Relaxed structures: Zr2Sn2S3Se5

In Zr2Sn2S3Se5, one Se atom in 10 (site 4 of 5) was replaced by P, As or Br. All runs used one cell of 24 atoms, in which the atoms and the lattice relaxed.

Zr2Sn2S3Se5 (P1), relaxed in PBE+D3(BJ):
24
Lattice="-1.6328 -3.7385 6.261 1.6326 -3.7386 -6.2611 10.7538 1.8698 6.0466" pbc="T T T"
Se 2.078 -3.739 -1.687
Zr 6.614 -1.869 -1.646
Se 7.899 -3.738 -0.199
S 4.707 -1.869 0.078
Se 1.261 -5.608 1.401
Se 1.261 -1.869 1.401
Zr 5.794 -3.738 1.48
S 10.396 -1.869 1.488
Zr 5.794 0 1.48
S 6.876 -5.608 2.881
S 6.876 -1.869 2.882
Se 3.694 -3.738 3.171
Se 3.694 0 3.171
Se 9.416 -3.738 4.543
Se 9.416 0.001 4.543
Se 0.445 -3.739 4.574
Zr 4.981 -1.869 4.615
Sn 10.696 -5.607 6.02
Sn 10.696 -1.869 6.02
Se 6.266 -3.738 6.062
S 3.074 -1.869 6.339
S 8.764 -1.869 7.749
Sn 9.925 -3.738 9.143
Sn 9.925 0.001 9.143

P substituting for Se (site 4 of 5) in Zr2Sn2S3Se5 (P1), 1 in 10, relaxed in PBE+D3(BJ):
24
Lattice="-1.601 -3.7036 6.269 1.6077 -3.7045 -6.2678 10.66 1.8414 6.0785" pbc="T T T"
Se 2.091 -3.693 -1.679
Zr 6.571 -1.857 -1.652
Se 7.864 -3.711 -0.204
S 4.674 -1.853 0.078
Se 1.172 -1.849 1.422
Se 1.303 -5.556 1.459
Zr 5.763 -3.709 1.479
S 10.249 -1.833 1.526
Zr 5.786 -0.006 1.485
S 6.873 -5.551 2.889
S 6.865 -1.866 2.891
Sn 11.334 -3.715 2.958
Se 3.663 -3.712 3.17
Se 3.672 -0.004 3.162
Se 0.484 -3.712 4.591
P 9.344 -3.714 4.615
Zr 4.96 -1.859 4.615
Se 9.294 -0.014 4.567
Sn 10.565 -5.513 6.043
Se 6.278 -3.706 6.045
Sn 10.566 -1.916 6.045
S 3.065 -1.865 6.349
S 8.646 -1.895 7.794
Sn 9.848 -3.715 9.195

As substituting for Se (site 4 of 5) in Zr2Sn2S3Se5 (P1), 1 in 10, relaxed in PBE+D3(BJ):
24
Lattice="-1.6005 -3.7062 6.2662 1.6003 -3.7064 -6.2664 10.8023 1.8536 6.1196" pbc="T T T"
Se 2.106 -3.681 -1.686
Zr 6.623 -1.853 -1.624
Se 7.919 -3.708 -0.175
S 4.724 -1.847 0.106
Se 1.219 -1.852 1.409
Se 1.313 -5.56 1.472
Zr 5.814 -3.705 1.501
Zr 5.838 -0.001 1.512
S 10.403 -1.833 1.554
S 6.923 -5.552 2.911
S 6.921 -1.86 2.913
Sn 11.537 -3.706 2.986
Se 3.72 -3.707 3.2
Se 3.729 0.001 3.193
Se 0.504 -3.732 4.581
As 9.37 -3.705 4.592
Zr 5.017 -1.853 4.641
Se 9.432 0 4.622
Sn 10.748 -5.508 6.097
Se 6.333 -3.705 6.077
Sn 10.749 -1.904 6.098
S 3.119 -1.859 6.374
S 8.802 -1.873 7.821
Sn 9.968 -3.706 9.23

Br substituting for Se (site 4 of 5) in Zr2Sn2S3Se5 (P1), 1 in 10, relaxed in PBE+D3(BJ):
24
Lattice="-1.6382 -3.7389 6.2833 1.6388 -3.7391 -6.2833 10.8212 1.8685 6.0757" pbc="T T T"
Se 2.082 -3.749 -1.721
Zr 6.638 -1.869 -1.626
Se 7.918 -3.741 -0.175
Sn 0.014 -3.668 0.007
Sn 0.011 -0.073 0.006
S 4.717 -1.873 0.097
Se 1.254 -5.609 1.377
Se 1.402 -1.87 1.409
Zr 5.808 -3.739 1.508
S 10.479 -1.898 1.488
Zr 5.79 0.001 1.502
S 6.884 -5.615 2.91
S 6.879 -1.861 2.909
Sn -0.713 -1.871 3.023
Se 3.705 -3.744 3.209
Se 3.697 0.006 3.212
Br 9.405 -3.74 4.508
Se 0.443 -3.733 4.56
Se 9.478 -0.005 4.556
Zr 4.99 -1.868 4.655
Se 6.272 -3.736 6.117
S 3.077 -1.863 6.382
S 8.842 -1.846 7.769
Sn 9.967 -3.741 9.155
